Relaxed structures: HfZrTi2Se8

In HfZrTi2Se8, one Se atom in 16 (site 3 of 4) was replaced by P or As. All runs used one cell of 24 atoms, in which the atoms and the lattice relaxed.

HfZrTi2Se8 (P2/m), relaxed in PBE+D3(BJ) (VASP):
{"group": "P2/m", "cell": {"a": 6.252, "b": 3.609, "c": 11.876, "beta": 90.01}, "sites": [["Hf", "1c", 0, 0, 0.5], ["Se", "2m", 0.331, 0, 0.6389], ["Se", "2m", 0.3334, 0, 0.1265], ["Se", "2n", 0.1643, 0.5, 0.3619], ["Se", "2n", 0.1667, 0.5, 0.8735], ["Ti", "1a", 0, 0, 0], ["Ti", "1e", 0.5, 0.5, 0], ["Zr", "1h", 0.5, 0.5, 0.5]]}

P substituting for Se (site 3 of 4) in HfZrTi2Se8 (P2/m), 1 in 16, relaxed in PBE+D3(BJ) (VASP):
24
Lattice="-6.2257 3.5927 -0.0022 6.2257 3.5927 0.0022 -0.004 3.5927 -11.786" pbc="T T T"
Se -1.038 5.381 -10.3
Se -4.16 7.185 -10.302
Se 2.073 7.185 -10.287
Se -1.038 8.99 -10.3
Se -2.061 3.593 -7.511
Se -5.208 5.38 -7.533
Se 1.018 5.398 -7.53
Se -2.057 7.185 -7.539
Hf 0.03 3.593 -5.853
Hf -0.004 7.185 -5.877
Zr -3.137 5.423 -5.844
Zr 3.089 5.356 -5.842
P 2.061 3.593 -4.315
Se -1.019 5.393 -4.224
Se 5.207 5.385 -4.222
Se 2.044 7.185 -4.21
Se 1.048 1.813 -1.531
Se -2.074 3.593 -1.512
Se 4.137 3.593 -1.53
Se 1.048 5.372 -1.531
Ti 0.004 3.593 -0.006
Ti -3.114 5.389 -0.015
Ti 3.112 5.389 -0.013
Ti 0 7.185 -0.033

As substituting for Se (site 3 of 4) in HfZrTi2Se8 (P2/m), 1 in 16, relaxed in PBE+D3(BJ) (VASP):
24
Lattice="-6.2287 3.5938 -0.002 6.2287 3.5938 0.002 -0.0036 3.5938 -11.8098" pbc="T T T"
Se -1.036 5.381 -10.324
Se -4.162 7.188 -10.326
Se 2.073 7.188 -10.311
Se -1.036 8.994 -10.324
Se -2.062 7.188 -7.557
Se -2.062 3.594 -7.542
Se -5.209 5.386 -7.549
Se 1.02 5.396 -7.547
Hf 0.007 3.594 -5.891
Zr -3.129 5.406 -5.883
Zr 3.1 5.375 -5.881
Hf -0.005 7.188 -5.895
As 2.066 3.594 -4.18
Se -1.02 5.393 -4.245
Se 5.208 5.388 -4.243
Se 2.047 7.188 -4.232
Se 1.051 1.816 -1.531
Se -2.075 3.594 -1.513
Se 4.138 3.594 -1.529
Se 1.051 5.371 -1.531
Ti -3.115 1.8 -0.012
Ti 0.004 3.594 -0.005
Ti -3.115 5.387 -0.012
Ti -0.003 7.188 -0.037
